Relaxed structures: Pb4S3Te

In Pb4S3Te, every Pb atom was replaced by Ge or Sn. Each began in the structure of Pb4S3Te, and the atoms and the lattice relaxed within its symmetry.

Pb4S3Te (C2/m), relaxed in LDA (SIESTA):
{"group": "C2/m", "cell": {"a": 14.099, "b": 4.251, "c": 7.332, "beta": 99.8}, "sites": [["Pb", "4i", 0.1263, 0, 0.3928], ["Pb", "4i", 0.1366, 0.5, 0.8619], ["S", "2d", 0, 0.5, 0.5], ["S", "4i", 0.2397, 0.5, 0.2475], ["Te", "2a", 0, 0, 0]]}

Ge4S3Te (C2/m), unstable to distortion according to a learned potential, relaxed in LDA (SIESTA):
{"group": "C2/m", "cell": {"a": 12.884, "b": 3.89, "c": 6.689, "beta": 99.61}, "sites": [["Ge", "4i", 0.1265, 0, 0.3923], ["Ge", "4i", 0.137, 0.5, 0.8635], ["S", "2d", 0, 0.5, 0.5], ["S", "4i", 0.2402, 0.5, 0.2484], ["Te", "2a", 0, 0, 0]]}

Sn4S3Te (C2/m), unstable to distortion according to a learned potential, relaxed in LDA (SIESTA):
{"group": "C2/m", "cell": {"a": 13.79, "b": 4.158, "c": 7.108, "beta": 99.32}, "sites": [["S", "2d", 0, 0.5, 0.5], ["S", "4i", 0.2378, 0.5, 0.2457], ["Sn", "4i", 0.1262, 0, 0.3932], ["Sn", "4i", 0.1371, 0.5, 0.8618], ["Te", "2a", 0, 0, 0]]}

Sn4S3Te (C2/m), held on the lattice of Pb4S3Te, relaxed in r2SCAN (our DFT code):
{"group": "C2/m", "cell": {"a": 14.355, "b": 4.323, "c": 7.465, "beta": 99.76}, "sites": [["S", "2d", 0, 0.5, 0.5], ["S", "4i", 0.2361, 0.5, 0.2322], ["Sn", "4i", 0.1188, 0, 0.3848], ["Sn", "4i", 0.1423, 0.5, 0.8768], ["Te", "2a", 0, 0, 0]]}

Sn4S3Te (C2/m), held on the lattice of Pb4S3Te, relaxed in PBEsol (our DFT code):
{"group": "C2/m", "cell": {"a": 14.173, "b": 4.268, "c": 7.367, "beta": 99.78}, "sites": [["S", "2d", 0, 0.5, 0.5], ["S", "4i", 0.2397, 0.5, 0.2438], ["Sn", "4i", 0.1246, 0, 0.3902], ["Sn", "4i", 0.1383, 0.5, 0.8679], ["Te", "2a", 0, 0, 0]]}

Sn4S3Te (C2/m), held on the lattice of Pb4S3Te, relaxed in LDA (SIESTA):
{"group": "C2/m", "cell": {"a": 14.099, "b": 4.251, "c": 7.332, "beta": 99.8}, "sites": [["S", "2d", 0, 0.5, 0.5], ["S", "4i", 0.2401, 0.5, 0.2466], ["Sn", "4i", 0.126, 0, 0.3913], ["Sn", "4i", 0.1371, 0.5, 0.8643], ["Te", "2a", 0, 0, 0]]}
